Relaxed structures: CuNb2O6

In CuNb2O6, every Cu atom was replaced by Co or Pd. Each began in the structure of CuNb2O6, and the atoms and the lattice relaxed within its symmetry.

CuNb2O6 (C2/m), spin-polarized, not the ground state, unstable to distortion according to a learned potential, relaxed in PBEsol:
{"group": "C2/m", "cell": {"a": 9.768, "b": 3.769, "c": 6.362, "beta": 113.5}, "sites": [["Cu", "2a", 0, 0, 0], ["Nb", "4i", 0.184, 0, 0.6524], ["O", "4i", 0.0119, 0, 0.7138], ["O", "4i", 0.1533, 0.5, 0.0841], ["O", "4i", 0.1954, 0.5, 0.57]]}

CuNb2O6 (C2/m), spin-polarized, not the ground state, unstable to distortion according to a learned potential, relaxed in r2SCAN:
{"group": "C2/m", "cell": {"a": 9.784, "b": 3.781, "c": 6.401, "beta": 113.32}, "sites": [["Cu", "2a", 0, 0, 0], ["Nb", "4i", 0.1846, 0, 0.6535], ["O", "4i", 0.0129, 0, 0.7147], ["O", "4i", 0.1544, 0.5, 0.0856], ["O", "4i", 0.1957, 0.5, 0.5709]]}

CoNb2O6 (C2/m), spin-polarized, unstable to distortion according to a learned potential, relaxed in HSE06:
{"group": "C2/m", "cell": {"a": 9.818, "b": 3.75, "c": 6.614, "beta": 114.91}, "sites": [["Co", "2a", 0, 0, 0], ["Nb", "4i", 0.1839, 0, 0.6474], ["O", "4i", 0.0181, 0, 0.7103], ["O", "4i", 0.1522, 0.5, 0.0954], ["O", "4i", 0.1968, 0.5, 0.5683]]}

CoNb2O6 (C2/m), spin-polarized, unstable to distortion according to a learned potential, relaxed in r2SCAN:
{"group": "C2/m", "cell": {"a": 9.803, "b": 3.736, "c": 6.595, "beta": 114.23}, "sites": [["Co", "2a", 0, 0, 0], ["Nb", "4i", 0.1834, 0, 0.6504], ["O", "4i", 0.0142, 0, 0.7107], ["O", "4i", 0.1527, 0.5, 0.0916], ["O", "4i", 0.1937, 0.5, 0.5659]]}

PdNb2O6 (C2/m), unstable to distortion according to a learned potential, relaxed in PBEsol:
{"group": "C2/m", "cell": {"a": 9.844, "b": 3.795, "c": 6.503, "beta": 113.62}, "sites": [["Nb", "4i", 0.1853, 0, 0.6479], ["O", "4i", 0.0127, 0, 0.7058], ["O", "4i", 0.1543, 0.5, 0.0902], ["O", "4i", 0.1979, 0.5, 0.5708], ["Pd", "2a", 0, 0, 0]]}

PdNb2O6 (C2/m), unstable to distortion according to a learned potential, relaxed in r2SCAN:
{"group": "C2/m", "cell": {"a": 9.875, "b": 3.818, "c": 6.536, "beta": 113.28}, "sites": [["Nb", "4i", 0.1857, 0, 0.6487], ["O", "4i", 0.0132, 0, 0.7057], ["O", "4i", 0.1577, 0.5, 0.0916], ["O", "4i", 0.198, 0.5, 0.5714], ["Pd", "2a", 0, 0, 0]]}

PdNb2O6 (C2/m), held on the lattice of CuNb2O6, relaxed in HSE06:
{"group": "C2/m", "cell": {"a": 9.777, "b": 3.784, "c": 6.425, "beta": 113.25}, "sites": [["Nb", "4i", 0.1852, 0, 0.6494], ["O", "4i", 0.0112, 0, 0.7035], ["O", "4i", 0.16, 0.5, 0.0878], ["O", "4i", 0.1973, 0.5, 0.5703], ["Pd", "2a", 0, 0, 0]]}

PdNb2O6 (C2/m), held on the lattice of CuNb2O6, relaxed in PBEsol:
{"group": "C2/m", "cell": {"a": 9.768, "b": 3.769, "c": 6.362, "beta": 113.5}, "sites": [["Nb", "4i", 0.186, 0, 0.6525], ["O", "4i", 0.0085, 0, 0.7004], ["O", "4i", 0.1531, 0.5, 0.0783], ["O", "4i", 0.1988, 0.5, 0.5723], ["Pd", "2a", 0, 0, 0]]}

PdNb2O6 (C2/m), held on the lattice of CuNb2O6, relaxed in r2SCAN:
{"group": "C2/m", "cell": {"a": 9.784, "b": 3.781, "c": 6.401, "beta": 113.32}, "sites": [["Nb", "4i", 0.1861, 0, 0.6529], ["O", "4i", 0.0091, 0, 0.7009], ["O", "4i", 0.1563, 0.5, 0.0798], ["O", "4i", 0.1985, 0.5, 0.5723], ["Pd", "2a", 0, 0, 0]]}
